Relaxed structures: FeC2N2S2

A uniaxial stress strained FeC2N2S2 along [100]. Positive strain is tensile. The atoms and the rest of the lattice relaxed, so that the only stress is the imposed one.

FeC2N2S2 (C2/m), spin-polarized, not the ground state, relaxed in r2SCAN+rVV10 (our DFT code):
{"group": "C2/m", "cell": {"a": 10.549, "b": 3.687, "c": 6.11, "beta": 104.35}, "sites": [["C", "4i", 0.2399, 0, 0.7835], ["Fe", "2a", 0, 0, 0], ["N", "4i", 0.1386, 0, 0.8289], ["S", "4i", 0.1163, 0.5, 0.2746]]}

FeC2N2S2 (C2/m), spin-polarized, not the ground state, relaxed in rVV10 (our DFT code):
{"group": "C2/m", "cell": {"a": 10.564, "b": 3.702, "c": 6.055, "beta": 101.18}, "sites": [["C", "4i", 0.2448, 0, 0.779], ["Fe", "2a", 0, 0, 0], ["N", "4i", 0.1429, 0, 0.8316], ["S", "4i", 0.1101, 0.5, 0.2829]]}

FeC2N2S2 (C2/m), spin-polarized, not the ground state, relaxed in BEEF-vdW (VASP):
{"group": "C2/m", "cell": {"a": 10.627, "b": 3.814, "c": 6.346, "beta": 99.08}, "sites": [["C", "4i", 0.2491, 0, 0.79], ["Fe", "2a", 0, 0, 0], ["N", "4i", 0.1461, 0, 0.8369], ["S", "4i", 0.1063, 0.5, 0.2675]]}

FeC2N2S2 (C2/m), -1.5% uniaxial strain along [100], spin-polarized, not the ground state, relaxed in r2SCAN+rVV10 (our DFT code):
{"group": "C2/m", "cell": {"a": 10.393, "b": 3.704, "c": 6.146, "beta": 104.94}, "sites": [["C", "4i", 0.2402, 0, 0.7822], ["Fe", "2a", 0, 0, 0], ["N", "4i", 0.1387, 0, 0.8305], ["S", "4i", 0.1149, 0.5, 0.277]]}

FeC2N2S2 (C2/m), -1.5% uniaxial strain along [100], spin-polarized, not the ground state, relaxed in rVV10 (our DFT code):
{"group": "C2/m", "cell": {"a": 10.405, "b": 3.727, "c": 6.084, "beta": 101.77}, "sites": [["C", "4i", 0.2453, 0, 0.7777], ["Fe", "2a", 0, 0, 0], ["N", "4i", 0.1433, 0, 0.8337], ["S", "4i", 0.1085, 0.5, 0.2857]]}

FeC2N2S2 (C2/m), -0.75% uniaxial strain along [100], spin-polarized, not the ground state, relaxed in r2SCAN+rVV10 (our DFT code):
{"group": "C2/m", "cell": {"a": 10.471, "b": 3.695, "c": 6.126, "beta": 104.62}, "sites": [["C", "4i", 0.2401, 0, 0.7828], ["Fe", "2a", 0, 0, 0], ["N", "4i", 0.1387, 0, 0.8297], ["S", "4i", 0.1155, 0.5, 0.2758]]}

FeC2N2S2 (C2/m), -0.75% uniaxial strain along [100], spin-polarized, not the ground state, relaxed in rVV10 (our DFT code):
{"group": "C2/m", "cell": {"a": 10.484, "b": 3.713, "c": 6.068, "beta": 101.39}, "sites": [["C", "4i", 0.2452, 0, 0.7783], ["Fe", "2a", 0, 0, 0], ["N", "4i", 0.1432, 0, 0.8326], ["S", "4i", 0.1091, 0.5, 0.2844]]}

FeC2N2S2 (C2/m), +0.75% uniaxial strain along [100], spin-polarized, not the ground state, relaxed in r2SCAN+rVV10 (our DFT code):
{"group": "C2/m", "cell": {"a": 10.624, "b": 3.68, "c": 6.093, "beta": 104.09}, "sites": [["C", "4i", 0.2397, 0, 0.7842], ["Fe", "2a", 0, 0, 0], ["N", "4i", 0.1387, 0, 0.8283], ["S", "4i", 0.1171, 0.5, 0.2735]]}

FeC2N2S2 (C2/m), +0.75% uniaxial strain along [100], spin-polarized, not the ground state, relaxed in rVV10 (our DFT code):
{"group": "C2/m", "cell": {"a": 10.643, "b": 3.692, "c": 6.064, "beta": 102.06}, "sites": [["C", "4i", 0.2419, 0, 0.7797], ["Fe", "2a", 0, 0, 0], ["N", "4i", 0.1407, 0, 0.8301], ["S", "4i", 0.1141, 0.5, 0.2811]]}

FeC2N2S2 (C2/m), +0.75% uniaxial strain along [100], spin-polarized, not the ground state, relaxed in BEEF-vdW (VASP):
{"group": "C2/m", "cell": {"a": 10.722, "b": 3.787, "c": 6.334, "beta": 98.93}, "sites": [["C", "4i", 0.2486, 0, 0.7907], ["Fe", "2a", 0, 0, 0], ["N", "4i", 0.1457, 0, 0.8347], ["S", "4i", 0.1075, 0.5, 0.2656]]}

FeC2N2S2 (C2/m), +1.5% uniaxial strain along [100], spin-polarized, not the ground state, relaxed in r2SCAN+rVV10 (our DFT code) (doubtful: two programs disagree under rVV10):
{"group": "C2/m", "cell": {"a": 10.699, "b": 3.673, "c": 6.076, "beta": 103.81}, "sites": [["C", "4i", 0.2397, 0, 0.7849], ["Fe", "2a", 0, 0, 0], ["N", "4i", 0.1388, 0, 0.8277], ["S", "4i", 0.1177, 0.5, 0.2724]]}

FeC2N2S2 (C2/m), +1.5% uniaxial strain along [100], spin-polarized, not the ground state, relaxed in rVV10 (our DFT code) (doubtful: two programs disagree under rVV10):
{"group": "C2/m", "cell": {"a": 10.721, "b": 3.684, "c": 6.071, "beta": 102.33}, "sites": [["C", "4i", 0.2406, 0, 0.7806], ["Fe", "2a", 0, 0, 0], ["N", "4i", 0.1397, 0, 0.8293], ["S", "4i", 0.1163, 0.5, 0.2791]]}

FeC2N2S2 (C2/m), +1.5% uniaxial strain along [100], other dimensions held, spin-polarized, not the ground state, relaxed in r2SCAN+rVV10 (our DFT code):
{"group": "C2/m", "cell": {"a": 10.707, "b": 3.687, "c": 6.113, "beta": 104.51}, "sites": [["C", "4i", 0.2382, 0, 0.7857], ["Fe", "2a", 0, 0, 0], ["N", "4i", 0.1376, 0, 0.828], ["S", "4i", 0.1195, 0.5, 0.2709]]}

FeC2N2S2 (C2/m), +1.5% uniaxial strain along [100], other dimensions held, spin-polarized, not the ground state, relaxed in rVV10 (our DFT code):
{"group": "C2/m", "cell": {"a": 10.722, "b": 3.702, "c": 6.059, "beta": 101.34}, "sites": [["C", "4i", 0.2428, 0, 0.7812], ["Fe", "2a", 0, 0, 0], ["N", "4i", 0.1416, 0, 0.8303], ["S", "4i", 0.1136, 0.5, 0.279]]}

FeC2N2S2 (C2/m), +1.5% uniaxial strain along [100], other dimensions held, spin-polarized, not the ground state, relaxed in BEEF-vdW (VASP):
{"group": "C2/m", "cell": {"a": 10.802, "b": 3.797, "c": 6.355, "beta": 99.29}, "sites": [["C", "4i", 0.2471, 0, 0.7922], ["Fe", "2a", 0, 0, 0], ["N", "4i", 0.1449, 0, 0.8351], ["S", "4i", 0.11, 0.5, 0.2633]]}
